Relaxed structures: PbS

In PbS, one Pb atom in 16 (6-fold site) was replaced by Al, Sn or Au. All runs used one cell of 32 atoms, in which the atoms and the lattice relaxed.

PbS (P21/m), relaxed in r2SCAN:
{"group": "P2_1/m", "cell": {"a": 5.943, "b": 4.012, "c": 10.161, "beta": 90.11}, "sites": [["Pb", "2e", 0.2236, 0.25, 0.1219], ["Pb", "2e", 0.24, 0.75, 0.6033], ["S", "2e", 0.0755, 0.25, 0.8469], ["S", "2e", 0.2437, 0.25, 0.4182]]}

PbS (P21/m), relaxed in r2SCAN+rVV10:
{"group": "P2_1/m", "cell": {"a": 5.87, "b": 3.98, "c": 9.987, "beta": 90.98}, "sites": [["Pb", "2e", 0.2368, 0.25, 0.8816], ["Pb", "2e", 0.2394, 0.75, 0.3941], ["S", "2e", 0.068, 0.25, 0.1547], ["S", "2e", 0.2476, 0.25, 0.5845]]}

Al substituting for Pb (6-fold site) in PbS (P21/m), 1 in 16, relaxed in r2SCAN:
32
Lattice="-6.017 8.2295 -0.2745 -6.017 -8.2295 -0.2745 -6.0012 0 9.5896" pbc="T T T"
Pb -10.653 -1.11 0.413
Pb -4.636 -0.947 0.687
Pb -4.587 -5.143 0.955
S -6.323 -7.227 1.135
S -6.323 -3.06 1.135
Pb -4.803 3.086 1.101
S -6.468 0.979 1.213
S -6.468 5.193 1.213
Pb -13.287 -1.163 3.131
Pb -7.434 -5.143 3.44
Pb -7.27 -0.894 3.406
S -10.697 3.086 3.423
S -10.502 -1.064 3.558
S -4.485 -0.994 3.833
S -10.851 -5.143 3.966
S -13.562 1.029 5.012
S -7.545 -3.087 5.287
Pb -10.626 1.068 5.327
Pb -10.626 5.104 5.327
S -7.694 1.087 5.393
S -7.694 5.085 5.393
Al -6.715 3.086 5.508
Pb -10.296 -2.874 5.557
Pb -4.279 0.816 5.831
S -12.05 -5.143 7.477
S -11.702 -0.938 7.662
S -11.702 7.11 7.662
S -11.507 3.086 7.831
Pb -13.368 1.141 8.097
Pb -13.368 5.031 8.097
Pb -13.528 -2.911 8.153
Pb -7.511 0.854 8.428

Al substituting for Pb (6-fold site) in PbS (P21/m), 1 in 16, relaxed in PBEsol:
32
Lattice="-5.8856 8.2303 -0.433 -5.8856 -8.2303 -0.433 -5.598 0 9.1634" pbc="T T T"
Pb -10.334 -1.103 0.041
Pb -4.449 -0.955 0.474
Pb -4.432 -5.144 0.688
Pb -4.58 3.086 0.867
S -6.139 -7.235 0.985
S -6.139 -3.053 0.985
S -6.227 0.981 1.045
S -6.227 5.192 1.045
Pb -12.893 -1.107 2.688
S -10.257 3.086 2.985
S -10.056 -1.029 3.07
Pb -7.007 -0.95 3.121
Pb -7.141 -5.144 3.194
S -10.415 -5.144 3.437
S -4.171 -1.029 3.503
S -13.145 1.024 4.603
Pb -10.263 1.081 4.877
Pb -10.263 5.092 4.877
S -7.259 -3.081 5.036
Pb -10.034 -2.842 5.075
S -7.351 1.069 5.112
S -7.351 5.104 5.112
Al -6.4 3.086 5.158
Pb -4.148 0.785 5.508
S -11.542 -5.144 6.96
S -11.277 -0.937 7.094
S -11.277 7.11 7.094
S -11.079 3.086 7.217
Pb -13.046 -2.934 7.644
Pb -12.923 1.149 7.594
Pb -12.923 5.023 7.594
Pb -7.161 0.877 8.077

Al substituting for Pb (6-fold site) in PbS (P21/m), 1 in 16, relaxed in r2SCAN+rVV10:
32
Lattice="-5.9107 8.1797 -0.2821 -5.9107 -8.1797 -0.2821 -5.877 0 9.4587" pbc="T T T"
Pb -10.422 -1.13 0.393
Pb -4.511 -0.915 0.676
Pb -4.424 -5.112 0.911
S -6.18 -7.18 1.118
S -6.18 -3.045 1.118
Pb -4.667 3.067 1.084
S -6.362 0.997 1.2
S -6.362 5.138 1.2
Pb -13.089 -1.12 3.027
Pb -7.178 -0.925 3.309
Pb -7.288 -5.112 3.354
S -10.432 3.067 3.358
S -10.288 -1.051 3.47
S -4.377 -0.994 3.752
S -10.613 -5.112 3.863
S -13.309 1.03 4.936
S -7.399 -3.075 5.218
Pb -10.429 1.064 5.269
S -7.513 1.05 5.317
Pb -10.429 5.07 5.269
S -7.513 5.084 5.317
Al -6.583 3.067 5.405
Pb -10.148 -2.84 5.486
Pb -4.237 0.795 5.768
S -11.81 -5.112 7.374
S -11.513 -0.923 7.548
S -11.513 7.058 7.548
S -11.301 3.067 7.686
Pb -13.184 1.148 7.976
Pb -13.184 4.987 7.976
Pb -13.323 -2.906 8.052
Pb -7.412 0.861 8.334

Sn substituting for Pb (6-fold site) in PbS (P21/m), 1 in 16, relaxed in r2SCAN:
32
Lattice="-5.9277 8.0048 -0.064 -5.9277 -8.0048 -0.064 -6.2842 0 10.11" pbc="T T T"
Pb -10.555 -0.986 1.131
Pb -4.627 -1.015 1.195
Pb -4.654 3.002 1.224
Pb -4.61 -5.003 1.299
S -6.429 -7.002 1.483
S -6.429 -3.004 1.483
S -6.412 0.97 1.453
S -6.412 5.033 1.453
Pb -13.43 -1.038 3.839
Pb -7.506 -5.003 3.939
Pb -7.502 -0.963 3.903
Sn -7.462 3.002 4.036
S -10.684 -5.003 4.163
S -10.604 -1.004 4.159
S -4.676 -0.997 4.223
S -10.641 3.002 4.181
S -13.532 0.972 5.733
S -7.604 -2.974 5.797
S -7.593 1.069 5.79
S -7.593 4.935 5.79
Pb -10.623 -2.994 6.048
Pb -10.658 0.993 6.044
Pb -10.658 5.011 6.044
Pb -4.695 0.993 6.112
S -11.63 -5.003 8.522
S -11.689 -1.02 8.484
S -11.703 3.002 8.501
S -11.689 7.023 8.484
Pb -13.451 -3.038 8.789
Pb -13.48 0.987 8.779
Pb -13.48 5.017 8.779
Pb -7.523 1.037 8.853

Sn substituting for Pb (6-fold site) in PbS (P21/m), 1 in 16, relaxed in PBEsol:
32
Lattice="-5.834 7.9799 -0.3052 -5.834 -7.9799 -0.3052 -5.7665 0 9.4844" pbc="T T T"
Pb -10.235 -0.99 0.535
Pb -4.401 -1.005 0.84
Pb -4.385 -4.987 0.904
Pb -4.412 2.992 0.866
S -6.182 -6.977 1.226
S -6.182 -2.998 1.226
S -6.167 0.982 1.228
S -6.167 5.003 1.228
Pb -12.999 -1.025 3.173
S -10.226 -4.987 3.477
Pb -7.162 -4.987 3.517
S -10.157 -0.993 3.47
Pb -7.165 -0.97 3.478
S -10.165 2.992 3.496
Sn -7.131 2.992 3.558
S -4.323 -1.002 3.775
S -13.134 0.976 5.088
Pb -10.26 -2.984 5.372
S -7.3 -2.971 5.393
Pb -10.277 0.994 5.374
S -7.291 1.072 5.356
S -7.291 4.913 5.356
Pb -10.277 4.991 5.374
Pb -4.426 0.989 5.677
S -11.267 -1.012 7.636
S -11.267 6.997 7.636
S -11.206 -4.987 7.654
S -11.257 2.992 7.652
Pb -13.009 -3.024 8.026
Pb -13.028 0.994 8.03
Pb -13.028 4.991 8.03
Pb -7.175 1.029 8.331

Sn substituting for Pb (6-fold site) in PbS (P21/m), 1 in 16, relaxed in r2SCAN+rVV10:
32
Lattice="-5.8521 7.9412 -0.1099 -5.8521 -7.9412 -0.1099 -6.1232 0 9.8864" pbc="T T T"
Pb -10.34 -0.978 0.997
Pb -4.488 -1.008 1.107
Pb -4.504 2.978 1.139
Pb -4.469 -4.963 1.21
S -6.301 -6.944 1.424
S -6.301 -2.982 1.424
S -6.275 0.968 1.403
S -6.275 4.988 1.403
Pb -13.223 -1.026 3.636
Pb -7.371 -0.96 3.746
Pb -7.376 -4.963 3.791
Sn -7.34 2.978 3.873
S -10.484 -4.963 3.983
S -10.408 -0.993 3.98
S -10.432 2.978 4.01
S -4.556 -0.992 4.09
S -13.321 0.965 5.555
S -7.46 1.061 5.643
S -7.46 4.895 5.643
S -7.469 -2.95 5.665
Pb -10.445 -2.971 5.885
Pb -10.471 0.983 5.887
Pb -10.471 4.973 5.887
Pb -4.593 0.985 5.995
S -11.526 -1.012 8.228
S -11.526 2.978 8.244
S -11.526 6.968 8.228
S -11.461 -4.963 8.261
Pb -13.292 -3.016 8.557
Pb -13.317 0.985 8.552
Pb -13.317 4.971 8.552
Pb -7.44 1.031 8.667

Au substituting for Pb (6-fold site) in PbS (P21/m), 1 in 16, relaxed in r2SCAN:
32
Lattice="-5.887 7.988 -0.3826 -5.887 -7.988 -0.3826 -5.7053 0 9.7739" pbc="T T T"
Pb -10.389 -1.09 0.342
Pb -10.219 2.995 0.583
Pb -4.502 -0.907 0.724
Pb -4.708 2.995 1.024
S -6.422 0.938 1.115
S -6.422 5.053 1.115
S -6.159 -6.995 1.166
S -6.159 -2.99 1.166
Pb -13.067 -1.044 3.052
S -10.134 -4.992 3.427
S -10.17 -1.026 3.376
Pb -7.18 -0.953 3.434
S -10.151 2.995 3.388
Pb -7.175 -4.992 3.551
S -4.283 -0.971 3.758
S -13.234 0.981 5.038
Pb -10.287 -2.999 5.29
Pb -10.302 1.006 5.265
Pb -10.302 4.985 5.265
S -7.347 -2.978 5.42
Au -7.438 2.995 5.375
S -7.374 0.711 5.642
S -7.374 5.28 5.642
Pb -4.4 1.002 5.672
S -11.187 2.995 7.734
S -11.072 -4.992 7.796
S -11.151 -0.98 7.763
S -11.151 6.971 7.763
Pb -12.962 1.007 8.047
Pb -12.962 4.984 8.047
Pb -12.879 -3.022 8.196
Pb -6.992 1.025 8.579

Au substituting for Pb (6-fold site) in PbS (P21/m), 1 in 16, relaxed in PBEsol:
32
Lattice="-5.7996 7.9387 -0.5113 -5.7996 -7.9387 -0.5113 -5.3791 0 9.3461" pbc="T T T"
Pb -10.127 -1.071 -0.006
Pb -9.975 2.977 0.214
Pb -4.328 -0.914 0.506
Pb -4.501 2.977 0.781
S -5.994 -6.947 1.02
S -5.994 -2.977 1.02
S -6.213 0.93 0.964
S -6.213 5.024 0.964
Pb -12.74 -1.023 2.652
S -9.851 -1.017 2.948
S -9.819 -4.962 3.014
S -9.812 2.977 2.991
Pb -6.941 -0.962 3.163
Pb -6.917 -4.962 3.29
S -4.052 -0.968 3.46
S -12.939 0.969 4.654
Pb -10.042 -2.982 4.882
Pb -10.041 0.999 4.862
Pb -10.041 4.955 4.862
Au -7.237 2.977 5.099
S -7.14 -2.954 5.166
S -7.175 0.705 5.37
Pb -4.242 0.997 5.393
S -7.175 5.249 5.37
S -10.854 -0.984 7.215
S -10.868 2.977 7.193
S -10.854 6.938 7.215
S -10.752 -4.962 7.263
Pb -12.642 1.002 7.585
Pb -12.642 4.952 7.585
Pb -12.565 -3.012 7.728
Pb -6.765 1.028 8.239

Au substituting for Pb (6-fold site) in PbS (P21/m), 1 in 16, relaxed in r2SCAN+rVV10:
32
Lattice="-5.7834 7.9151 -0.4492 -5.7834 -7.9151 -0.4492 -5.4828 0 9.5974" pbc="T T T"
Pb -10.131 -1.107 0.168
Pb -9.907 2.968 0.432
Pb -4.348 -0.872 0.617
Pb -4.567 2.968 0.917
S -6.3 0.939 1.037
S -6.3 4.997 1.037
S -5.982 -6.929 1.087
S -5.982 -2.965 1.087
Pb -12.777 -1.047 2.839
S -9.917 -4.947 3.237
S -9.9 -1.021 3.17
S -9.834 2.968 3.197
Pb -6.993 -0.932 3.288
Pb -6.979 -4.947 3.395
S -4.116 -0.958 3.619
S -12.961 0.976 4.858
Pb -10.058 -2.972 5.115
Pb -10.069 0.996 5.084
Pb -10.069 4.94 5.084
S -7.178 -2.955 5.308
Au -7.274 2.968 5.299
S -7.213 0.68 5.549
S -7.213 5.256 5.549
Pb -4.275 0.994 5.565
S -10.873 -0.966 7.527
S -10.927 2.968 7.495
S -10.873 6.903 7.527
S -10.744 -4.947 7.559
Pb -12.717 0.992 7.813
Pb -12.717 4.944 7.813
Pb -12.583 -3.012 8.008
Pb -6.8 1.033 8.458
